Relaxed structures: ZnInF6

Films of ZnInF6 with (11-20) faces were cut to different thicknesses. Each has the bulk's composition, and bare surfaces. The in-plane lattice was held at the bulk's, and all atoms relaxed.

ZnInF6 (R-3), relaxed in PBEsol:
{"group": "R-3", "cell": {"a": 5.264, "c": 13.818}, "sites": [["F", "18f", 0.0135, 0.3898, 0.7477], ["In", "3b", 0, 0, 0.5], ["Zn", "3a", 0, 0, 0]]}

The (11-20) surface of ZnInF6 (R-3), 5.3 Å film, relaxed in r2SCAN:
16
Lattice="7.5495 -0.0879 0 -0.4193 5.4909 0 0 0 17.7545" pbc="T T F"
F 7.217 3.248 5.855
F 1.777 3.166 7.516
F 7.474 0.405 7.594
F 5.207 2.142 7.62
In 7.295 2.455 7.662
F 2.961 0.834 8.158
Zn 3.446 2.614 8.221
F 3.977 4.338 8.562
F 6.719 3.766 9.193
Zn 0.119 0.088 9.534
F 0.604 1.868 9.597
In 3.82 0.158 10.093
F 5.907 0.472 10.135
F 3.64 2.208 10.161
F 1.369 5.027 10.239
F 3.478 4.856 11.899

The (11-20) surface of ZnInF6 (R-3), 5.3 Å film, relaxed in PBEsol:
16
Lattice="7.6264 0.0004 0 -0.3592 5.5064 0 0 0 17.7545" pbc="T T F"
F 7.368 3.383 5.835
F 1.861 3.143 7.519
F -0.028 0.52 7.577
F 5.335 2.253 7.571
In 7.435 2.574 7.635
F 3.115 0.845 8.131
Zn 3.562 2.636 8.221
F 4.055 4.369 8.587
F 6.846 3.891 9.168
Zn 0.072 0.117 9.534
F 0.518 1.908 9.623
In 3.825 0.18 10.119
F 5.925 0.501 10.183
F 3.661 2.234 10.177
F 1.413 5.117 10.235
F 3.533 4.878 11.919

The (11-20) surface of ZnInF6 (R-3), 7.9 Å film, relaxed in r2SCAN:
24
Lattice="7.5495 -0.0879 0 -0.4193 5.4909 0 0 0 20.3863" pbc="T T F"
F 0.123 3.302 5.854
F 3.072 1.348 6.694
F 5.247 2.784 6.956
In 7.238 2.627 7.665
Zn 3.523 2.731 7.72
F 1.718 2.928 8.218
F 7.03 0.775 8.412
F 3.859 4.416 8.415
F 4.186 1.736 9.286
F 6.799 3.679 9.341
F 1.809 0.037 9.559
Zn 0 0 10.193
In 3.775 -0.044 10.193
F 5.321 5.366 10.827
F 0.332 1.724 11.046
F 2.944 3.667 11.1
F 3.271 0.987 11.972
F 0.1 4.628 11.974
F 5.412 2.475 12.169
Zn 3.607 2.672 12.666
In -0.108 2.776 12.722
F 1.883 2.619 13.431
F 4.058 4.055 13.692
F 7.007 2.101 14.533

The (11-20) surface of ZnInF6 (R-3), 7.9 Å film, relaxed in PBEsol:
24
Lattice="7.6264 0.0004 0 -0.3592 5.5064 0 0 0 20.3863" pbc="T T F"
F 0.071 3.245 5.771
F 3.159 1.462 6.559
F 5.345 2.867 6.936
In 7.349 2.726 7.627
Zn 3.591 2.794 7.668
F 1.759 2.995 8.118
F 7.159 0.88 8.4
F 3.916 4.475 8.399
F 4.19 1.768 9.245
F 6.943 3.788 9.305
F 1.829 0.049 9.603
Zn 0 0 10.193
In 3.813 0 10.193
F 5.438 5.457 10.784
F 0.324 1.719 11.081
F 3.077 3.739 11.142
F 3.352 1.032 11.987
F 0.108 4.627 11.986
F 5.508 2.512 12.268
Zn 3.676 2.713 12.718
In -0.082 2.781 12.76
F 1.923 2.64 13.45
F 4.109 4.045 13.827
F 7.196 2.262 14.615

The (11-20) surface of ZnInF6 (R-3), 10.5 Å film, relaxed in r2SCAN:
32
Lattice="7.5495 -0.0879 0 -0.4193 5.4909 0 0 0 23.0182" pbc="T T F"
F 0.079 3.244 5.828
F 3.027 1.349 6.731
F 5.197 2.782 6.983
In 7.198 2.643 7.663
Zn 3.484 2.715 7.773
F 1.673 2.952 8.222
F 7.029 0.783 8.41
F 3.834 4.367 8.523
F 4.146 1.676 9.3
F 6.733 3.732 9.298
F 1.805 0.02 9.561
Zn 7.546 -0.058 10.186
In 3.33 5.426 10.298
F 5.753 -0.061 10.841
F 0.312 1.766 10.978
F 2.979 3.633 11.203
F 0.166 4.56 11.815
F 3.253 0.935 12.04
F 5.361 2.675 12.178
In -0.184 2.767 12.72
Zn 3.569 2.672 12.832
F 1.76 2.681 13.457
F 6.969 0.937 13.718
F 3.963 4.372 13.72
F 6.861 3.737 14.495
F 4.086 1.831 14.608
F 1.473 5.241 14.796
Zn -0.339 5.477 15.245
In 3.916 -0.03 15.356
F 5.498 5.323 16.036
F 0.538 1.352 16.287
F 3.067 4.949 17.19

The (11-20) surface of ZnInF6 (R-3), 10.5 Å film, relaxed in PBEsol:
32
Lattice="7.6264 0.0004 0 -0.3592 5.5064 0 0 0 23.0182" pbc="T T F"
F 0.033 3.219 5.73
F 3.109 1.476 6.553
F 5.298 2.865 6.935
In 7.311 2.751 7.599
Zn 3.551 2.781 7.688
F 1.716 3.021 8.1
F 7.159 0.899 8.378
F 3.896 4.423 8.483
F 4.145 1.704 9.221
F 6.872 3.852 9.235
F 1.823 0.032 9.582
Zn 7.618 0.034 10.165
In 3.429 5.486 10.267
F 5.802 0.018 10.775
F 0.297 1.76 11
F 3.105 3.705 11.215
F 0.169 4.555 11.803
F 3.337 0.994 12.018
F 5.458 2.736 12.243
In -0.154 2.773 12.751
Zn 3.642 2.719 12.853
F 1.81 2.721 13.436
F 7.115 1.05 13.797
F 4.029 4.408 13.783
F 7.005 3.837 14.535
F 4.101 1.855 14.641
F 1.559 5.238 14.918
Zn -0.277 5.479 15.33
In 3.949 0.002 15.42
F 5.603 5.395 16.083
F 0.524 1.277 16.465
F 3.242 5.041 17.288

The (11-20) surface of ZnInF6 (R-3), 13.2 Å film, relaxed in r2SCAN:
40
Lattice="7.5495 -0.0879 0 -0.4193 5.4909 0 0 0 25.65" pbc="T T F"
F 0.082 3.187 5.854
F 3.013 1.376 6.721
F 5.194 2.794 7.001
In 7.188 2.636 7.698
Zn 3.473 2.728 7.781
F 1.664 2.946 8.256
F 7.014 0.789 8.482
F 3.819 4.379 8.535
F 4.149 1.679 9.293
F 6.719 3.734 9.325
F 1.788 0.014 9.596
Zn 7.529 -0.073 10.241
In 3.318 5.441 10.306
F 5.305 5.414 10.878
F 0.285 1.722 11.085
F 2.984 3.628 11.204
F 0.137 4.503 11.831
F 3.183 0.99 11.999
F 5.364 2.646 12.171
In -0.21 2.745 12.825
Zn 3.565 2.702 12.825
F 1.767 2.757 13.479
F 3.947 4.413 13.651
F 6.994 0.9 13.819
F 4.146 1.775 14.446
F 6.845 3.681 14.565
F 1.825 -0.011 14.772
In 3.812 -0.038 15.344
Zn -0.399 5.476 15.409
F 5.342 5.389 16.054
F 0.411 1.669 16.325
F 2.982 3.724 16.357
F 3.311 1.024 17.115
F 0.116 4.614 17.168
F 5.466 2.458 17.395
Zn 3.657 2.675 17.869
In -0.058 2.767 17.952
F 1.937 2.609 18.65
F 4.117 4.027 18.929
F 7.048 2.216 19.796

The (11-20) surface of ZnInF6 (R-3), 13.2 Å film, relaxed in PBEsol:
40
Lattice="7.6264 0.0004 0 -0.3592 5.5064 0 0 0 25.65" pbc="T T F"
F 0.006 3.184 5.724
F 3.07 1.513 6.505
F 5.272 2.878 6.92
In 7.279 2.752 7.601
Zn 3.519 2.798 7.661
F 1.685 3.027 8.095
F 7.13 0.915 8.418
F 3.864 4.435 8.467
F 4.126 1.708 9.177
F 6.836 3.861 9.23
F 1.793 0.025 9.588
Zn 7.589 0.023 10.189
In 3.404 5.506 10.246
F 5.763 0.017 10.781
F 0.267 1.714 11.077
F 3.104 3.709 11.194
F 0.131 4.496 11.786
F 3.265 1.057 11.949
F 5.457 2.717 12.216
In -0.18 2.753 12.825
Zn 3.634 2.753 12.825
F 1.811 2.79 13.434
F 4.002 4.45 13.701
F 7.136 1.01 13.864
F 4.163 1.797 14.456
F 7 3.793 14.573
F 1.504 5.49 14.869
In 3.863 0.001 15.405
Zn -0.322 5.483 15.461
F 5.475 5.482 16.062
F 0.431 1.646 16.42
F 3.141 3.799 16.473
F 3.403 1.072 17.183
F 0.137 4.592 17.232
F 5.582 2.48 17.555
Zn 3.749 2.709 17.989
In -0.012 2.754 18.049
F 1.995 2.628 18.73
F 4.197 3.994 19.145
F 7.262 2.323 19.926
